Trigonal In2Al2AsSb3 from first principles

The starting structure is that of AlSb (P6_3mc), with 1/4 of the Sb replaced by As and 1/2 of the Al replaced by In in one ordered arrangement.

Method
Our DFT code relaxed the cell in r2SCAN, with our DFT code's soft PAW datasets, plane waves to 500 eV, Gaussian smearing of 0.1 eV. That geometry also served for the hybrid HSE06 (VASP).

Computing times, on virtual CPUs of a shared AMD EPYC server
Method | k-points | One run
r2SCAN (our DFT code) | 7×7×2 | 60 s on 1 CPU
TASK (VASP) | 7×7×2 | not given
LAK (VASP) | 7×7×2 | not given
B1WC (VASP) | 4×4×1 | not given
HSE06 (VASP) | 8×8×2 | not given
One run is the wall time to compute the 8-atom cell from scratch, at fixed geometry with those k-points, plus any analysis of its bands, orbitals and charges, which differs between methods. HSE06 (VASP) takes its exact exchange from every second k-point along each axis.

Spin-orbit coupling is left out of the properties listed below, though the crystal holds Sb. For the thermal conductivity, force constants were fitted to randomly displaced supercells, with k-meshes of their own, for the phonons' Boltzmann equation with three-phonon, four-phonon and isotope scattering. The crystal is perfect, ordered and at its 0 K volume, and conduction and scattering by electrons are left out. With r2SCAN or PBEsol, half of about 90 measured crystals came within a fifth and nine in ten within a factor of 2, not counting the softest and most anharmonic, for which no value is given. Where a gap was too narrow for Born charges, long-range dipole forces are left out, which in tests changed a value by up to about 10%. A random alloy can conduct several times less than an ordered one, and tens of times less if its masses differ widely. A learned potential lacks long-range dipole forces, and is typically 10 to 25% from DFT.

Structure
data_In2Al2AsSb3
_symmetry_space_group_name_H-M 'P3m1'
_symmetry_Int_Tables_number 156
_cell_length_a 4.408
_cell_length_b 4.408
_cell_length_c 14.515
_cell_angle_alpha 90
_cell_angle_beta 90
_cell_angle_gamma 120
loop_
_atom_site_label
_atom_site_fract_x
_atom_site_fract_y
_atom_site_fract_z
Al1 0.3333 0.6667 0.0107
Al2 0.3333 0.6667 0.496
As1 0.3333 0.6667 0.181
In1 0.6667 0.3333 0.2403
In2 0.6667 0.3333 0.7555
Sb1 0.6667 0.3333 0.4363
Sb2 0.6667 0.3333 0.9502
Sb3 0.3333 0.6667 0.68

Properties
Method | Band gap (eV) | Formation energy (eV/atom) | Volume per atom (Å³) | Mean lattice thermal conductivity at 300 K (W/(m K))
r2SCAN | 0.11 | −0.282 | 30.53 | 14.9
HSE06 | 0.39 | n/a | n/a | n/a

The r2SCAN gap is so narrow that the bands may be crossed or inverted. The machine-learned potential PET-OMAD-S disagrees on the mean lattice thermal conductivity at 300 K, giving 8.5 W/(m K). PBEsol in our DFT code disagrees on the formation energy, giving −0.118 eV/atom.

Stability
At 0 K, r2SCAN finds no imaginary vibration at the zone centre.